Crystal record: Ta2WVO8 (P3m1)

Ta2WVO8 was modelled from Ta2WVS8 (P3m1; itself made from WS2 by substitution) by replacing S by O.

Method
We optimised the atoms and lattice with plane-wave r2SCAN+rVV10 in VASP, keeping the symmetry. For comparison we relaxed it with rev-vdW-DF2 (VASP).

Computing times, on virtual CPUs of a shared Intel Xeon server
Method | k-points | One run
r2SCAN+rVV10 (VASP) | 13×13×2 | 8.2 min on 16 CPUs
rev-vdW-DF2 (VASP) | 13×13×2 | 3.4 min on 16 CPUs
One run is the wall time to compute the 12-atom cell from scratch, at fixed geometry with those k-points, plus any analysis of its bands, orbitals and charges, which differs between methods.

In a related crystal, the spin moment per atom and density of states within 0.4 eV of E_F still moved on a denser k-mesh. r2SCAN+rVV10 tends to overstate a metal's moments. r2SCAN+rVV10 often misses the gap of magnetic compounds like this one. The density of states is a broadened average over interpolated bands, and can be 20% or more from the value at the Fermi level itself. The spins were started parallel, and another order may lie lower.

Structure
The crystal is trigonal (P3m1). Its primitive cell in POSCAR format:
Ta2WVO8
1.0
2.8808 0 0
-1.4404 2.4949 0
0 0 19.3276
O V Ta W
8 1 2 1
Direct
0.3333 0.6667 0.3118
0.6667 0.3333 0.0602
0.3333 0.6667 0.4364
0.6667 0.3333 0.1837
0.3333 0.6667 0.8183
0.6667 0.3333 0.5656
0.3333 0.6667 0.9331
0.6667 0.3333 0.6908
0.6667 0.3333 0.8759
0.3333 0.6667 0.1218
0.6667 0.3333 0.3739
0.3333 0.6667 0.6283

Properties
Property | Method and value
Formation energy (eV/atom) | r2SCAN+rVV10 gives −2.328
Spin moment per atom (μB) | r2SCAN+rVV10 gives 0.15, rev-vdW-DF2 gives 0.09
Volume per atom (Å³) | r2SCAN+rVV10 gives 11.58
Density of states within 0.4 eV of E_F (states/eV per atom) | r2SCAN+rVV10 gives 0.33, rev-vdW-DF2 gives 0.43

It has no band gap in r2SCAN+rVV10, and the states at the Fermi level are mainly Ta d and V d. The hybrid HSE06 in the program VASP has no result, as it failed a test of convergence.